Relaxed structures: Y2IrNi3Ga4

One point defect at a time was put into Y2IrNi3Ga4: Ga vacancy (site 1 of 3); Ga vacancy (site 3 of 3); Ga-on-Y antisite. The perfect cell has 30 atoms. Its lattice was held, and the atoms relaxed.

Y2IrNi3Ga4 (P-4m2), relaxed in PBEsol:
{"group": "P-4m2", "cell": {"a": 4.017, "c": 9.972}, "sites": [["Ga", "1c", 0.5, 0.5, 0.5], ["Ga", "1d", 0, 0, 0.5], ["Ga", "2g", 0, 0.5, 0.8618], ["Ir", "1b", 0.5, 0.5, 0], ["Ni", "1a", 0, 0, 0], ["Ni", "2g", 0, 0.5, 0.6296], ["Y", "2g", 0, 0.5, 0.2513]]}

A neutral Ga vacancy (site 1 of 3) in Y2IrNi3Ga4 (P-4m2), 30-atom cell, relaxed in PBEsol:
{"group": "C222", "cell": {"a": 5.68, "b": 17.043, "c": 9.972}, "sites": [["Ga", "2c", 0, 0.5, 0.5], ["Ga", "4h", 0, 0.1732, 0.5], ["Ga", "4h", 0, 0.337, 0.5], ["Ga", "4k", 0.25, 0.25, 0.1234], ["Ga", "8l", 0.246, 0.0785, 0.8437], ["Ir", "2a", 0, 0, 0], ["Ir", "4g", 0, 0.3435, 0], ["Ni", "2b", 0, 0.5, 0], ["Ni", "4g", 0, 0.1581, 0], ["Ni", "4k", 0.25, 0.25, 0.3634], ["Ni", "8l", 0.1637, 0.0568, 0.591], ["Y", "4k", 0.25, 0.25, 0.764], ["Y", "8l", 0.245, 0.413, 0.2529]]}

A neutral Ga vacancy (site 3 of 3) in Y2IrNi3Ga4 (P-4m2), 30-atom cell, relaxed in PBEsol:
29
Lattice="4.0167 -4.0167 0 -4.0171 -8.0338 0 0 0 -9.9724" pbc="T T T"
Ni 0 -4.017 -9.952
Ga -2.009 -8.034 -8.793
Ga -1.989 -4.133 -8.693
Ga 1.989 -3.901 -8.693
Y 0 -10.042 -7.517
Y 0.031 -6.064 -7.548
Y -0.031 -1.97 -7.548
Ni 1.951 -8.08 -6.303
Ni -2.009 -8.034 -6.336
Ni 2.066 -3.97 -6.303
Ga 2.008 -6.025 -5.009
Ga 0 -4.017 -4.991
Ga 0.026 -11.943 -4.887
Ga -1.899 -10.034 -4.882
Ga -0.027 -8.141 -4.887
Ga -2.119 -6.033 -4.882
Ni -0.034 -6.058 -3.678
Ni 0.033 -1.975 -3.678
Ni 0 -10.042 -2.788
Y 1.989 -7.937 -2.478
Y 2.028 -4.113 -2.478
Y -2.009 -8.034 -2.449
Ga -0.197 -5.942 -1.285
Ga 0.197 -2.092 -1.285
Ir -1.373 -10.026 -0.331
Ir -2.644 -6.041 -0.331
Ni 0.035 -7.954 -0.11
Ni -0.035 -0.079 -0.11
Ir 2.008 -6.025 -0.035

A neutral Ga-on-Y antisite in Y2IrNi3Ga4 (P-4m2), 30-atom cell, relaxed in PBEsol:
30
Lattice="4.0167 -4.0167 0 -4.0171 -8.0338 0 0 0 -9.9724" pbc="T T T"
Ni -0.04 -11.994 -9.951
Ni -0.066 -8.037 -9.966
Ir 1.834 -6.181 -9.895
Ir -2.123 -5.991 -9.879
Ni -0.21 -4.065 -9.912
Ga 1.866 -4.067 -8.71
Ga -2.044 -7.971 -8.495
Ga 1.846 -8.112 -8.336
Ga -0.161 -10.238 -8.131
Y -0.096 -2.048 -7.588
Y -0.019 -5.978 -7.374
Ni -1.343 -8.931 -6.538
Ni 2.347 -3.609 -6.441
Ni 1.998 -7.94 -6.027
Ga -3.613 -8.028 -5.325
Ga 2.085 -5.696 -5.14
Ga 0.12 -3.877 -5.008
Ga -1.914 -6.03 -4.902
Ga -0.042 -8.004 -4.832
Ga 1.904 -2.067 -4.681
Ni 0.032 -10.201 -3.798
Ni 0.155 -5.927 -3.725
Ni -0.154 -1.83 -3.604
Y 1.983 -7.971 -2.533
Y -2.103 -8.051 -2.394
Y 1.909 -3.989 -2.26
Ga -0.026 -9.988 -1.459
Ga -0.142 -6.026 -1.391
Ga -0.13 -2.005 -1.254
Ir -2.044 -9.968 0
